Crystal record: Ge2TeS2Se (Cm)

This crystal was built from Ge2S3Se (Cm) by replacing 33.3% of the S by Te in an ordered pattern.

Method
We optimised the atoms and lattice with plane-wave rVV10 in our DFT code, keeping the symmetry. For comparison we relaxed it with the hybrid HSE06+D3(BJ) (our DFT code).

Computing times, on virtual CPUs of a shared AMD EPYC server
Method | k-points | One run
rVV10 (our DFT code) | 7×7×7 | 95 s on 1 CPU
r2SCAN+D3(BJ) (our DFT code) | 7×7×7 | 92 s on 1 CPU
B3PW91 (VASP) | 4×4×4 | not given
HSE06+D3(BJ) (our DFT code) | 7×7×7 | 71 s on 8 CPUs
One run is the wall time to compute the 6-atom cell from scratch, at fixed geometry with those k-points, plus any analysis of its bands, orbitals and charges, which differs between methods.

Spin-orbit coupling is left out of the properties listed below, though the crystal holds Te. The formation energy's elemental references include the S8 molecule. HSE06+D3(BJ) (our DFT code): In tests on layered crystals, this functional made a layer's own lattice about 1% too small, and put the layers about 3% too close. The geometry comes from the rVV10 functional, which tends to make lattice constants too large, by up to about 3%.

Structure
data_Ge2TeS2Se
_symmetry_space_group_name_H-M 'Cm'
_symmetry_Int_Tables_number 8
_cell_length_a 11.058
_cell_length_b 6.178
_cell_length_c 6.16
_cell_angle_alpha 90
_cell_angle_beta 121.68
_cell_angle_gamma 90
loop_
_atom_site_label
_atom_site_fract_x
_atom_site_fract_y
_atom_site_fract_z
Te1 0.1439 0 0.3884
S1 0.6147 0 0.8878
S2 0.8812 0 0.6736
Ge1 0.499 0.2478 0.9908
Se1 0.3583 0 0.0749

Properties
Property | Method and value
Band gap (eV) | rVV10 gives 0.40, HSE06+D3(BJ) gives 1.58
Formation energy (eV/atom) | rVV10 gives −0.191, HSE06+D3(BJ) gives −0.259
Volume per atom (Å³) | rVV10 gives 29.84, HSE06+D3(BJ) gives 28.00
Harmonic-mean electron mass (m_e) | rVV10 gives 0.468, HSE06+D3(BJ) gives 0.465

In rVV10 the gap is indirect; the valence edge is mainly Te p and S p; the conduction edge is mainly Ge s, Te p and S p.

Stability
At 0 K, rVV10 finds almost no stiffness against one strain, though local-orbital LDA in the program SIESTA finds no imaginary vibration at the zone centre. Its rVV10 energy of mixing from Ge2S3Se and Ge2Te3Se in the Cm structure is +20 meV/atom.